Relaxed structures: Ga3AsSb2

In Ga3AsSb2, one As atom in 4 was replaced by N, Ge or Se. All runs used one cell of 24 atoms, in which the atoms and the lattice relaxed.

N substituting for As in Ga3AsSb2 (P3m1), 1 in 4, relaxed in PBE (VASP):
{"group": "P3m1", "cell": {"a": 8.46, "c": 10.336}, "sites": [["As", "3d", 0.5013, 0.0027, 0.9189], ["Ga", "1a", 0, 0, 0.7188], ["Ga", "1b", "1/3", "2/3", 0.9807], ["Ga", "1c", "2/3", "1/3", 0.3137], ["Ga", "3d", 0.1654, 0.3307, 0.3408], ["Ga", "3d", 0.2838, 0.1419, 0.9752], ["Ga", "3d", 0.5004, 0.0009, 0.6808], ["N", "1a", 0, 0, 0.9138], ["Sb", "1b", "1/3", "2/3", 0.2471], ["Sb", "1c", "2/3", "1/3", 0.5772], ["Sb", "3d", 0.1619, 0.3239, 0.5979], ["Sb", "3d", 0.3228, 0.1614, 0.2358]]}

Ge substituting for As in Ga3AsSb2 (P3m1), 1 in 4, relaxed in PBE (VASP):
{"group": "P3m1", "cell": {"a": 8.567, "c": 10.54}, "sites": [["As", "3d", 0.501, 0.0021, 0.9186], ["Ga", "1a", 0, 0, 0.6833], ["Ga", "1b", "1/3", "2/3", 0.9848], ["Ga", "1c", "2/3", "1/3", 0.3384], ["Ga", "3d", 0.0019, 0.501, 0.6822], ["Ga", "3d", 0.1664, 0.3329, 0.333], ["Ga", "3d", 0.3261, 0.1631, 0.9841], ["Ge", "1a", 0, 0, 0.9171], ["Sb", "1b", "1/3", "2/3", 0.2419], ["Sb", "1c", "2/3", "1/3", 0.5918], ["Sb", "3d", 0.1661, 0.3323, 0.5871], ["Sb", "3d", 0.3358, 0.1679, 0.2426]]}

Se substituting for As in Ga3AsSb2 (P3m1), 1 in 4, relaxed in PBE (VASP):
{"group": "P3m1", "cell": {"a": 8.662, "c": 10.502}, "sites": [["As", "3d", 0.0017, 0.5009, 0.9161], ["Ga", "1a", 0, 0, 0.6729], ["Ga", "1b", "1/3", "2/3", 0.9887], ["Ga", "1c", "2/3", "1/3", 0.3315], ["Ga", "3d", 0.1667, 0.3335, 0.334], ["Ga", "3d", 0.3468, 0.1734, 0.9877], ["Ga", "3d", 0.5009, 0.0018, 0.6788], ["Sb", "1b", "1/3", "2/3", 0.246], ["Sb", "1c", "2/3", "1/3", 0.5882], ["Sb", "3d", 0.1677, 0.3354, 0.5905], ["Sb", "3d", 0.3322, 0.1661, 0.2448], ["Se", "1a", 0, 0, 0.9167]]}
